Orthorhombic LaThZn from first principles

LaThZn was derived from Th2Zn (I4/mcm) by replacing 50% of the Th by La in an ordered pattern.

How was it computed?
Our DFT code relaxed the cell in r2SCAN, with our DFT code's soft PAW datasets, plane waves to 500 eV, Gaussian smearing of 0.1 eV. A copy was also relaxed with PBEsol (our DFT code) and the machine-learned potential PET-MAD-S 1.6.

Computing times, on virtual CPUs of a shared Intel Xeon (Granite Rapids) server
Method | k-points | One run
r2SCAN (our DFT code) | 7×7×7 | 3.2 min on 2 CPUs
PBEsol (our DFT code) | 7×7×7 | 2.3 min on 1 CPU
TPSS (VASP) | 7×7×7 | not given
PET-MAD-S 1.6 | n/a | under 1 s on 1 CPU
One run is the wall time to compute the 6-atom cell from scratch, at fixed geometry with those k-points, plus any analysis of its bands, orbitals and charges, which differs between methods.

The density of states is a broadened average over interpolated bands, and can be 20% or more from the value at the Fermi level itself.

What does the calculation predict?
Property | Method and value
Formation energy (eV/atom) | r2SCAN gives −0.141, PBEsol gives −0.111, PET-MAD-S 1.6 gives −0.200
Volume per atom (Å³) | r2SCAN gives 27.54, PBEsol gives 26.15, PET-MAD-S 1.6 gives 27.82
Bulk modulus (GPa) | PBEsol gives 59, PET-MAD-S 1.6 gives 47
Density of states within 0.4 eV of E_F (states/eV per atom) | r2SCAN gives 1.08, PBEsol gives 1.16
Shear modulus (GPa) | PBEsol gives 24, PET-MAD-S 1.6 gives 15
Debye temperature from elasticity (K) | PBEsol gives 181, PET-MAD-S 1.6 gives 145

It has no band gap in r2SCAN.

What is known of its stability?
At 0 K, r2SCAN finds no imaginary vibration at the zone centre. Its r2SCAN energy of mixing from Th2Zn and La2Zn in the I4/mcm structure is +41 meV/atom.

Where are the atoms?
The crystal is orthorhombic (Ima2). Its primitive cell in extended XYZ format, in Å:
6
Lattice="-3.9526 3.9578 2.6407 3.9526 -3.9578 2.6407 3.9526 3.9578 -2.6407" pbc="T T T"
Zn 0 0.025 3.961
Zn 0 0.025 1.32
La 1.236 5.18 0
La 2.717 1.222 0
Th 2.74 -1.248 2.641
Th 1.212 2.71 2.641